Relaxed structures: HfWCN

The amount of S in HfWCN was varied, by putting it in place of one N atom in cells of 36 and 16 atoms. In each cell the atoms and the lattice relaxed.

S substituting for N in HfWCN (P3m1), 11.1% S, relaxed in PBEsol (VASP):
{"group": "R3m", "cell": {"a": 8.973, "c": 17.459}, "sites": [["C", "3a", 0, 0, 0.0633], ["C", "3a", 0, 0, 0.3952], ["C", "3a", 0, 0, 0.728], ["C", "18c", 0.0033, 0.3342, 0.0621], ["Hf", "9b", 0.2162, 0.4323, 0.643], ["Hf", "9b", 0.221, 0.1105, 0.6381], ["Hf", "9b", 0.2213, 0.1107, 0.305], ["N", "3a", 0, 0, 0.2162], ["N", "3a", 0, 0, 0.5496], ["N", "18c", 0.003, 0.3348, 0.2161], ["S", "3a", 0, 0, 0.8854], ["W", "9b", 0.2163, 0.4326, 0.4685], ["W", "9b", 0.2219, 0.1109, 0.4712], ["W", "9b", 0.222, 0.111, 0.1385]]}

S substituting for N in HfWCN (P3m1), 25% S, relaxed in PBEsol (VASP):
{"group": "P3m1", "cell": {"a": 6.029, "c": 5.898}, "sites": [["C", "1c", "2/3", "1/3", 0.5196], ["C", "3d", 0.1631, 0.3262, 0.52], ["Hf", "1a", 0, 0, 0.244], ["Hf", "3d", 0.0123, 0.5062, 0.2606], ["N", "3d", 0.1671, 0.3342, 0.9793], ["S", "1c", "2/3", "1/3", 0.9886], ["W", "1a", 0, 0, 0.7469], ["W", "3d", 0.0134, 0.5067, 0.7403]]}
